Relaxed structures: Ta2PdS6

In Ta2PdS6, one S atom in 18 (site 2 of 3) was replaced by N or Te. All runs used one cell of 27 atoms, in which the atoms and the lattice relaxed.

N substituting for S (site 2 of 3) in Ta2PdS6 (C2/m), 1 in 18, relaxed in r2SCAN+D3(BJ):
27
Lattice="-5.9438 -4.8423 -0.0441 -5.9438 4.8423 -0.0441 4.2881 0 -8.9118" pbc="T T T"
Pd -7.64 0 -8.878
S 0.381 -1.657 -7.863
S 0.381 1.657 -7.863
N -6.032 0 -7.547
S -2.527 -1.605 -6.828
S -8.621 0 -6.783
S -2.527 1.605 -6.828
Ta -6.662 -1.519 -6.421
Ta -0.676 0 -6.351
Ta -6.662 1.519 -6.421
S -5.473 -3.216 -4.909
S -5.446 0 -4.871
S -5.473 3.216 -4.909
S -2.046 -3.225 -4.139
S -2.023 0 -4.138
S -2.046 3.225 -4.139
Ta -6.867 0 -2.702
Ta -0.892 -1.616 -2.641
Ta -0.892 1.616 -2.641
S -5.021 -1.608 -2.225
S -5.021 1.608 -2.225
S 0.927 0 -2.06
S -7.974 -1.611 -1.201
S -7.974 1.611 -1.201
S -2.003 0 -1.147
Pd -5.935 -1.61 -0.078
Pd -5.935 1.61 -0.078

N substituting for S (site 2 of 3) in Ta2PdS6 (C2/m), 1 in 18, relaxed in rVV10:
27
Lattice="-5.9762 -4.9063 -0.0436 -5.9762 4.9063 -0.0436 4.3132 0 -9.0511" pbc="T T T"
Pd -7.678 0 -9.019
S 0.406 -1.679 -7.979
S 0.406 1.679 -7.979
N -6.047 0 -7.654
S -2.55 -1.626 -6.929
S -8.677 0 -6.883
S -2.55 1.626 -6.929
Ta -6.69 -1.539 -6.522
Ta -0.677 0 -6.453
Ta -6.69 1.539 -6.522
S -5.489 -3.261 -4.986
S -5.489 3.261 -4.986
S -5.456 0 -4.947
S -2.066 -3.268 -4.202
S -2.045 0 -4.199
S -2.066 3.268 -4.202
Ta -0.9 -1.638 -2.679
Ta -6.908 0 -2.74
Ta -0.9 1.638 -2.679
S -5.039 -1.63 -2.262
S -5.039 1.63 -2.262
S 0.942 0 -2.099
S -8.043 -1.632 -1.226
S -2.036 0 -1.17
S -8.043 1.632 -1.226
Pd -5.97 -1.631 -0.077
Pd -5.97 1.631 -0.077

N substituting for S (site 2 of 3) in Ta2PdS6 (C2/m), 1 in 18, relaxed in HSE06+D3(BJ):
27
Lattice="-5.6985 -4.7922 -0.0887 -5.6985 4.7922 -0.0887 4.0431 0 -8.767" pbc="T T T"
Pd -7.38 0 -8.828
S 0.364 -1.63 -7.784
S 0.364 1.63 -7.784
N -5.773 0 -7.521
S -8.352 0 -6.752
S -2.524 -1.591 -6.744
S -2.524 1.591 -6.744
Ta -6.409 -1.505 -6.397
Ta -6.409 1.505 -6.397
Ta -0.685 0 -6.277
S -5.238 -3.182 -4.885
S -5.238 3.182 -4.885
S -5.208 0 -4.847
S -2.039 -3.191 -4.107
S -2.021 0 -4.097
S -2.039 3.191 -4.107
Ta -6.624 0 -2.716
Ta -0.894 -1.601 -2.609
Ta -0.894 1.601 -2.609
S -4.785 -1.589 -2.251
S -4.785 1.589 -2.251
S 0.92 0 -2.054
S -7.724 -1.592 -1.223
S -7.724 1.592 -1.223
S -1.987 0 -1.119
Pd -5.695 -1.59 -0.121
Pd -5.695 1.59 -0.121

Te substituting for S (site 2 of 3) in Ta2PdS6 (C2/m), 1 in 18, relaxed in r2SCAN+D3(BJ):
27
Lattice="-6.0486 -4.9434 0.0861 -6.0486 4.9434 0.0861 4.5678 0 -9.1371" pbc="T T T"
Pd -1.485 -1.647 -9.036
Pd -1.485 1.647 -9.036
Te -5.205 0 -7.943
S 0.529 -1.613 -7.846
S 0.529 1.613 -7.846
S -2.404 -1.646 -6.875
S -2.404 1.646 -6.875
S -8.393 0 -6.839
Ta -0.603 0 -6.366
Ta -6.648 -1.689 -6.26
Ta -6.648 1.689 -6.26
S -5.551 -3.306 -4.767
S -5.574 0 -4.778
S -5.551 3.306 -4.767
S -2.012 -3.295 -4.154
S -2.011 0 -4.179
S -2.012 3.295 -4.154
Ta -0.913 -1.637 -2.669
Ta -0.913 1.637 -2.669
Ta -6.949 0 -2.568
S 0.9 0 -2.208
S -5.149 -1.653 -2.065
S -5.149 1.653 -2.065
S -2.077 0 -1.217
S -8.058 -1.66 -1.086
S -8.058 1.66 -1.086
Pd -0.02 0 -0.064

Te substituting for S (site 2 of 3) in Ta2PdS6 (C2/m), 1 in 18, relaxed in rVV10:
27
Lattice="-6.0944 -4.9978 0.1062 -6.0944 4.9978 0.1062 4.6307 0 -9.2917" pbc="T T T"
Pd -1.464 -1.668 -9.17
Pd -1.464 1.668 -9.17
S 0.583 -1.631 -7.954
Te -5.194 0 -8.04
S 0.583 1.631 -7.954
S -2.405 -1.664 -6.976
S -2.405 1.664 -6.976
S -8.446 0 -6.917
Ta -0.579 0 -6.465
Ta -6.675 -1.707 -6.337
Ta -6.675 1.707 -6.337
S -5.565 -3.341 -4.815
S -5.589 0 -4.827
S -5.565 3.341 -4.815
S -2.03 -3.332 -4.217
S -2.027 0 -4.247
S -2.03 3.332 -4.217
Ta -0.918 -1.654 -2.706
Ta -0.918 1.654 -2.706
Ta -6.997 0 -2.584
S 0.919 0 -2.24
S -5.173 -1.672 -2.078
S -5.173 1.672 -2.078
S -2.119 0 -1.248
S -8.137 -1.678 -1.092
S -8.137 1.678 -1.092
Pd -0.027 0 -0.063

Te substituting for S (site 2 of 3) in Ta2PdS6 (C2/m), 1 in 18, relaxed in HSE06+D3(BJ):
27
Lattice="-5.7794 -4.8987 0.0207 -5.7794 4.8987 0.0207 4.2683 0 -8.9623" pbc="T T T"
Pd -1.508 -1.637 -8.927
Pd -1.508 1.637 -8.927
Te -5.013 0 -7.92
S 0.499 -1.607 -7.766
S 0.499 1.607 -7.766
S -2.417 -1.624 -6.778
S -8.156 0 -6.802
S -2.417 1.624 -6.778
Ta -0.613 0 -6.295
Ta -6.409 -1.675 -6.245
Ta -6.409 1.675 -6.245
S -5.297 -3.276 -4.773
S -5.325 0 -4.782
S -5.297 3.276 -4.773
S -2.022 -3.265 -4.103
S -2.01 0 -4.138
S -2.022 3.265 -4.103
Ta -0.916 -1.618 -2.639
Ta -6.684 0 -2.601
Ta -0.916 1.618 -2.639
S 0.89 0 -2.185
S -4.89 -1.64 -2.119
S -4.89 1.64 -2.119
S -2.083 0 -1.201
S -7.774 -1.65 -1.125
S -7.774 1.65 -1.125
Pd -0.044 0 -0.063
